Triclinic AgAlPt2F12 from first principles

This crystal was derived from CuAlPt2F12 (P-1; itself made from ZnPtF6 by substitution) by replacing Cu by Ag.

How was it computed?
r2SCAN: meta-GGA DFT (VASP), gave the structure
HSE06: hybrid DFT (Quantum ESPRESSO), at the r2SCAN geometry
PBEsol: plane-wave DFT (VASP), relaxed for itself

Computing times, on virtual CPUs of a shared AMD EPYC server
Method | k-points | One run
r2SCAN (VASP) | 6×6×3 | not given
r2SCAN (GPAW) | 6×6×3 | 13 min on 8 CPUs
PBEsol (VASP) | 6×6×3 | not given
HSE06 (Quantum ESPRESSO) | 3×3×2 | not given
One run is the wall time to compute the 16-atom cell from scratch, at fixed geometry with those k-points, plus any analysis of its bands, orbitals and charges, which differs between methods.

The HSE06 k-mesh misses a band edge, which was reached by a step of 0.19 eV along the r2SCAN bands. Spin-orbit coupling is left out of the properties listed below, though the crystal holds Pt.

Where are the atoms?
data_AgAlPt2F12
_symmetry_space_group_name_H-M 'P-1'
_symmetry_Int_Tables_number 2
_cell_length_a 4.881
_cell_length_b 5.298
_cell_length_c 9.441
_cell_angle_alpha 75.04
_cell_angle_beta 87.67
_cell_angle_gamma 62.91
loop_
_atom_site_label
_atom_site_fract_x
_atom_site_fract_y
_atom_site_fract_z
F1 0.4551 0.2632 0.3323
F2 0.0027 0.218 0.6083
F3 0.4763 0.2268 0.7332
F4 0.0121 0.7448 0.1002
F5 0.4156 0.2732 0.0373
F6 0.9348 0.2781 0.166
Al1 0 0.5 0
Ag1 0.5 0.5 0.5
Pt1 0.7227 0.0183 0.2164

What is known of its stability?
At 0 K, the machine-learned potential PET-MAD-S 1.6 finds no imaginary vibration in a supercell of 64 atoms.

What does the calculation predict?
Method | Band gap (eV) | Formation energy (eV/atom) | Volume per atom (Å³)
r2SCAN | 1.63 | −2.052 | 13.07
HSE06 | 2.84 | n/a | n/a
PBEsol | 1.41 | −1.821 | 13.27

In r2SCAN the gap is nearly direct; the valence edge is mainly Ag d; the conduction edge is mainly Pt d and F p. Local-orbital optB88-vdW in the program CP2K has no result, as its relaxation didn't settle in 14 steps. mBJ in the program VASP has no result, as it failed a test of convergence.